Crystal record: V2MoNiSi2 (R3m)

This crystal was built from V2RuNiSi2 (R3m; itself made from CoSi2 by substitution) by replacing Ru by Mo.

Method
Structure relaxed by PBEsol in the program VASP. Relaxed separately: the machine-learned potential PET-OMat-S.

Computing times, on virtual CPUs of a shared server
Method | k-points | Work | Runs | Total CPU time
PBEsol (VASP) | 11×11×11 | 4 cells of 6 atoms, relaxed | 37 | 3.9 h
PET-OMat-S | n/a | 4 cells of 6 atoms, relaxed, with phonons and elastic constants | 206 | 2 min
This crystal was computed as one of a series. A total includes any relaxation, mostly from another method's geometry, and further runs for band edges, spin states, other properties or references, whose cells and meshes can differ.

An atom moved by 0.9 Å as the cell relaxed, so its bonds may not be those that it was built with. The properties listed below are for a state with no moment on Ni. The density of states is a broadened average over interpolated bands, and can be 20% or more from the value at the Fermi level itself.

Structure
data_V2MoNiSi2
_symmetry_space_group_name_H-M 'R3m'
_symmetry_Int_Tables_number 160
_cell_length_a 4.028
_cell_length_b 4.028
_cell_length_c 17.503
_cell_angle_alpha 90
_cell_angle_beta 90
_cell_angle_gamma 120
loop_
_atom_site_label
_atom_site_fract_x
_atom_site_fract_y
_atom_site_fract_z
Si1 0 0 0.3241
Si2 0 0 0.1798
V1 0 0 0.8954
V2 0 0 0.5987
Ni1 0 0 0.4614
Mo1 0 0 0.0405

Properties
Property | PBEsol | PET-OMat-S
Formation energy (eV/atom) | −0.145 | −0.111
Volume per atom (Å³) | 13.66 | 14.08
Bulk modulus (GPa) | n/a | 160
Density of states at E_F (states/eV per atom) | 1.08 | n/a

It has no band gap in PBEsol, and the states at the Fermi level are mainly V d and Mo d.

Stability
At 0 K, PET-OMat-S finds no imaginary vibration in a supercell of 48 atoms.